Computed properties of BaSnTe (P-6m2)

This crystal was built from BaPtTe (P-6m2) by replacing Pt by Sn.

The geometry is from r2SCAN (our DFT code, 500 eV cutoff) under symmetry constraints. Values from PBEsol (our DFT code) follow a separate relaxation.

Computing times, on virtual CPUs of a shared AMD EPYC server
Method | k-points | One run
r2SCAN (our DFT code) | 9×9×8 | 40 s on 1 CPU
r2SCAN (VASP) | 9×9×8 | not given
PBEsol (our DFT code) | 9×9×8 | 25 s on 1 CPU
r2SCAN+rVV10 (VASP) | 9×9×8 | not given
HSE06 (our DFT code) | 7×7×7 | 38 s on 4 CPUs
One run is the wall time to compute the 3-atom cell from scratch, at fixed geometry with those k-points, plus any analysis of its bands, orbitals and charges, which differs between methods.

The cell's proportions changed by 23% as it relaxed. A machine-learned potential finds that this structure, once disturbed, distorts and gains at least 157 meV per atom. The plasma energy is the unscreened one, from the bands' slopes on the Fermi surface, which was sampled on a fine grid of its own, and not on the k-mesh. It is not the plasmon's energy, which is shifted by transitions between bands. Among metals that have been measured, Drude fits to optical data mostly come within 10% of such values for simple and noble metals. They are up to about 40% lower for transition metals and their compounds, and lower still for strongly correlated ones. The mean over directions is a root mean square. The product ρλ of resistivity and mean free path follows from the Fermi surface alone, which was sampled on a fine grid of its own, and not on the k-mesh. It assumes one mean free path λ for all electrons, and gives neither ρ nor λ by itself. The smaller it is, the less resistivity a thin film's or wire's surfaces add. As a guide to real films it is rough: among metals that have been measured, fits to resistivity against thickness match it for some, and are larger for most, at times tenfold. The mean over directions is a harmonic one.

The crystal is hexagonal (P-6m2). Its primitive cell in fractional coordinates:
a, b, c = 5.305, 5.305, 4.509 Å; α, β, γ = 90°, 90°, 120°
Te 0.6667 0.3333 0.5
Ba 0 0 0
Sn 0.3333 0.6667 0.5

At 0 K, the machine-learned potential PET-OMat-S finds it unstable, with imaginary vibration in a supercell of 48 atoms (down to 32i cm⁻¹).

Property | Method and value
Formation energy (eV/atom) | r2SCAN gives −0.828, PBEsol gives −0.775
Volume per atom (Å³) | r2SCAN gives 36.64, PBEsol gives 34.19
Drude plasma energy (mean over directions), in eV | r2SCAN gives 3.91, PBEsol gives 4.26
Resistivity times mean free path, ρλ (mean over directions), in 10⁻¹⁶ Ω m² | r2SCAN gives 20.1, PBEsol gives 18.5

It has no band gap in r2SCAN. It has none in HSE06 either.